Relaxed structures: Sb2AsS2

The amount of Al in Sb2AsS2 was varied, by putting it in place of one S atom (3-fold site) in cells of 50, 30 and 20 atoms. In each cell the atoms and the lattice relaxed.

Sb2AsS2 (C2/m), relaxed in rVV10:
{"group": "C2/m", "cell": {"a": 11.002, "b": 4.041, "c": 12.719, "beta": 114.73}, "sites": [["As", "4i", 0.1181, 0, 0.5114], ["S", "4i", 0.0302, 0.5, 0.7349], ["S", "4i", 0.1728, 0.5, 0.0754], ["Sb", "4i", 0.0899, 0, 0.8972], ["Sb", "4i", 0.2214, 0.5, 0.6711]]}

Al substituting for S (3-fold site) in Sb2AsS2 (C2/m), 5% Al, relaxed in rVV10:
50
Lattice="11.0983 0 -0.0392 5.5491 -10.1492 -0.0196 -5.5519 0 -11.4447" pbc="T T T"
S 9.594 -8.108 -10.625
S 4.045 -2.042 -10.606
S -1.435 0 -10.638
S 4.084 -5.943 -10.499
S -1.465 -4.206 -10.48
Sb -3.9 0 -10.439
Sb 7.116 -8.112 -10.329
Sb 1.566 -2.037 -10.31
Sb 1.632 -6.096 -10.212
Sb 7.181 -4.053 -10.232
S 7.354 -2.059 -8.462
S 1.805 -8.09 -8.442
S 7.344 -6.106 -8.38
S 1.795 -4.043 -8.361
S 1.777 0 -8.432
Sb 4.244 -8.112 -7.738
Sb 9.814 -6.104 -7.688
Sb 4.264 -4.045 -7.668
Sb -1.305 -2.038 -7.719
Sb 4.218 0 -7.729
As 9.448 -8.188 -5.853
As 3.998 -6.1 -5.857
As 9.547 -4.05 -5.877
As -1.635 0 -5.902
As 3.899 -1.961 -5.834
As 6.967 -8.064 -5.682
As 1.418 -2.085 -5.663
As 1.517 -6.072 -5.576
As 7.066 -4.077 -5.596
As 6.994 0 -5.638
Sb 1.008 0 -3.949
Sb 12.393 -8.119 -3.791
Sb 6.844 -2.03 -3.772
Sb 6.844 -6.099 -3.731
Sb 1.295 -4.05 -3.712
Al 3.567 0 -3.165
S 3.736 -8.148 -3.082
S 9.314 -6.094 -3.072
S 3.765 -4.055 -3.052
S 9.285 -2.001 -3.102
Sb 9.692 -8.1 -1.322
Sb 4.143 -2.049 -1.303
Sb 9.547 0 -1.328
Sb 4.016 -6.093 -1.065
Sb 9.565 -4.056 -1.084
S 7.202 -8.141 -0.915
S 12.646 -6.11 -0.909
S 7.097 -4.04 -0.889
S 1.652 -2.008 -0.895
S 7.083 0 -0.883

Al substituting for S (3-fold site) in Sb2AsS2 (C2/m), 5% Al, relaxed in r2SCAN+D3(BJ):
50
Lattice="10.9737 0 -0.06 5.4869 -9.9028 -0.03 -5.4674 0 -11.2365" pbc="T T T"
S 9.471 -7.901 -10.453
S -1.417 0 -10.497
S 3.984 -2.002 -10.423
S 4.048 -5.804 -10.321
S -1.439 -4.099 -10.291
Sb -3.833 0 -10.287
Sb 7.034 -7.902 -10.188
Sb 1.548 -2.001 -10.158
Sb 1.643 -5.968 -10.052
Sb 7.129 -3.935 -10.082
S 7.325 -1.998 -8.353
S 1.838 -7.904 -8.323
S 7.301 -5.952 -8.255
S 1.781 0 -8.315
S 1.814 -3.951 -8.225
Sb 4.216 -7.918 -7.591
Sb -1.271 -1.985 -7.561
Sb 4.146 0 -7.587
Sb 9.699 -5.963 -7.533
Sb 4.212 -3.94 -7.503
As 3.938 -5.956 -5.753
As 9.425 -3.946 -5.783
As -1.614 0 -5.785
As 9.284 -8.026 -5.735
As 3.797 -1.877 -5.705
As 6.865 -7.884 -5.568
As 1.519 -5.935 -5.472
As 7.006 -3.968 -5.502
As 1.378 -2.019 -5.538
As 6.952 0 -5.549
Sb 1.032 0 -3.827
Sb 12.289 -7.93 -3.744
Sb 6.771 -5.944 -3.682
Sb 1.284 -3.959 -3.652
Sb 6.802 -1.972 -3.714
Al 3.625 0 -3.353
S 3.689 -7.956 -3.01
S 9.184 -5.948 -3.033
S 3.697 -3.955 -3.003
S 9.176 -1.947 -3.04
Sb 9.58 -7.961 -1.398
Sb 4.093 -1.942 -1.368
Sb 9.457 0 -1.319
Sb 3.995 -5.927 -0.996
Sb 9.482 -3.976 -1.026
S 7.151 -7.929 -0.914
S 12.546 -5.956 -0.913
S 7.059 -3.947 -0.883
S 1.665 -1.974 -0.884
S 7.037 0 -0.872

Al substituting for S (3-fold site) in Sb2AsS2 (C2/m), 5% Al, relaxed in HSE06+D3(BJ) (doubtful: this method may have relaxed the cell to another structure than the given one):
50
Lattice="10.5895 0 -0.0855 5.2947 -9.8031 -0.0428 -5.2473 0 -10.7772" pbc="T T T"
S 9.16 -7.824 -10.014
S 3.865 -1.979 -9.971
S -1.361 0 -9.991
S 3.932 -5.759 -9.852
Sb 6.725 -7.812 -9.79
S -1.363 -4.044 -9.809
Sb -3.774 0 -9.796
Sb 1.526 -5.933 -9.685
Sb 6.821 -3.87 -9.728
Sb 1.431 -1.991 -9.748
S 7.024 -1.957 -7.991
S 1.683 0 -7.961
S 1.73 -7.846 -7.948
S 7.01 -5.899 -7.914
S 1.716 -3.904 -7.871
Sb 4.079 0 -7.364
Sb 4.143 -7.857 -7.319
Sb 9.435 -5.886 -7.327
Sb 4.14 -3.917 -7.285
Sb -1.152 -1.946 -7.277
As 9.148 -3.909 -5.569
As 9.025 -7.946 -5.54
As 3.853 -5.894 -5.526
As 3.731 -1.857 -5.497
As -1.505 0 -5.497
As 6.622 -7.831 -5.369
As 6.685 0 -5.367
As 1.448 -5.872 -5.3
As 6.742 -3.932 -5.343
As 1.327 -1.972 -5.326
Sb 11.83 -7.838 -3.6
Sb 6.535 -1.965 -3.557
Sb 1.048 0 -3.581
Sb 6.491 -5.885 -3.538
Sb 1.196 -3.919 -3.496
Al 3.657 0 -3.33
S 8.921 -5.896 -2.961
S 8.921 -1.947 -2.971
S 3.626 -7.857 -2.928
S 3.626 -3.907 -2.918
Sb 9.307 -7.9 -1.338
Sb 4.013 -1.903 -1.296
Sb 9.199 0 -1.266
Sb 3.915 -5.856 -1.006
S 12.088 -5.874 -0.966
Sb 9.21 -3.948 -1.049
S 6.876 -7.832 -0.92
S 6.793 -3.929 -0.923
S 1.581 -1.971 -0.878
S 6.769 0 -0.928

Al substituting for S (3-fold site) in Sb2AsS2 (C2/m), 8.33% Al, relaxed in rVV10:
30
Lattice="-5.5919 6.0964 -0.0063 -5.5919 -6.0964 -0.0063 5.6444 0 11.3794" pbc="T T T"
S -6.983 0 0.829
S -1.501 -1.921 0.959
S -1.501 1.921 0.959
Sb -9.448 0 1.067
Sb -3.968 -2.061 1.192
Sb -3.968 2.061 1.192
S -3.714 -4.048 3.04
S -3.714 4.048 3.04
S -3.857 0 3.072
Sb -1.379 0 3.675
Sb -6.868 -2.051 3.768
Sb -6.868 2.051 3.768
As -1.677 -1.947 5.598
As -7.21 0 5.574
As -1.677 1.947 5.598
As -4.159 -2.075 5.765
As -4.159 2.075 5.765
As 1.493 0 5.866
Sb -4.529 0 7.509
Sb 1.364 -2.05 7.711
Sb 1.364 2.05 7.711
Al -1.929 0 8.178
S -1.766 -4.052 8.335
S -1.766 4.052 8.335
Sb -1.348 -2.036 10.087
Sb -1.348 2.036 10.087
Sb 4.088 0 10.326
S -3.839 -1.976 10.491
S 1.615 0 10.519
S -3.839 1.976 10.491

Al substituting for S (3-fold site) in Sb2AsS2 (C2/m), 8.33% Al, relaxed in r2SCAN+D3(BJ):
30
Lattice="-5.5315 5.9466 0.0019 -5.5315 -5.9466 0.0019 5.5672 0 11.1563" pbc="T T T"
S -6.914 0 0.815
S -1.515 -1.874 0.94
S -1.515 1.874 0.94
Sb -9.325 0 1.047
Sb -3.938 -2.024 1.151
Sb -3.938 2.024 1.151
S -3.631 -3.936 2.987
S -3.826 0 2.994
S -3.631 3.936 2.987
Sb -1.419 0 3.602
Sb -6.79 -2.008 3.76
Sb -6.79 2.008 3.76
As -1.74 -1.858 5.52
As -7.151 0 5.511
As -1.74 1.858 5.52
As -4.158 -2.011 5.702
As -4.158 2.011 5.702
As 1.492 0 5.762
Sb -4.461 0 7.439
Sb 1.352 -1.992 7.576
Sb 1.352 1.992 7.576
Al -1.841 0 7.809
S -1.78 -3.941 8.189
S -1.78 3.941 8.189
Sb -1.35 -1.933 9.824
Sb -1.35 1.933 9.824
Sb 4.052 0 10.2
S -3.781 -1.919 10.303
S 1.62 0 10.323
S -3.781 1.919 10.303

Al substituting for S (3-fold site) in Sb2AsS2 (C2/m), 8.33% Al, relaxed in HSE06+D3(BJ) (doubtful: this method may have relaxed the cell to another structure than the given one):
30
Lattice="-5.3247 5.8769 0.0164 -5.3247 -5.8769 0.0164 5.3293 0 10.7263" pbc="T T T"
S -6.684 0 0.93
S -1.467 -1.872 0.951
S -1.467 1.872 0.951
Sb -3.891 -2.007 1.108
Sb -9.097 0 1.087
Sb -3.891 2.007 1.108
S -3.591 -3.893 2.931
S -3.73 0 2.915
S -3.591 3.893 2.931
Sb -1.301 0 3.402
Sb -6.499 -1.964 3.582
Sb -6.499 1.964 3.582
As -1.632 -1.841 5.306
As -6.86 0 5.344
As -1.632 1.841 5.306
As -4.033 -1.963 5.491
As 1.381 0 5.496
As -4.033 1.963 5.491
Sb 1.244 -1.968 7.302
Sb -4.271 0 7.259
Sb 1.244 1.968 7.302
Al -1.642 0 7.449
S -1.673 -3.889 7.869
S -1.673 3.889 7.869
Sb -1.268 -1.901 9.509
Sb -1.268 1.901 9.509
Sb 3.934 0 9.751
S -3.705 -1.899 9.9
S 1.502 0 9.857
S -3.705 1.899 9.9

Al substituting for S (3-fold site) in Sb2AsS2 (C2/m), 12.5% Al, relaxed in rVV10:
20
Lattice="-5.6278 -1.2116 -0.0879 1.1969 -8.0568 0.1025 -0.0441 1.9059 11.2616" pbc="T T T"
S -1.315 -1.337 0.831
S -0.754 -5.654 0.937
Sb -3.768 -1.95 1.093
Sb -3.281 -5.961 1.21
S -2.848 -7.823 3.128
S -3.159 -3.754 3.059
Sb -0.377 -7.422 3.672
Sb -0.764 -3.453 3.787
As -1.469 -1.326 5.501
As -0.884 -5.538 5.624
As -3.405 -5.823 5.799
As -3.939 -1.881 5.786
Sb -4.357 0.219 7.524
Sb -3.666 -3.859 7.725
Al -1.424 0.271 7.671
S -1.144 -3.546 8.255
Sb -1.037 -1.465 9.872
Sb -0.565 -5.517 10.378
S -3.498 -1.851 10.405
S -3.098 -5.955 10.506
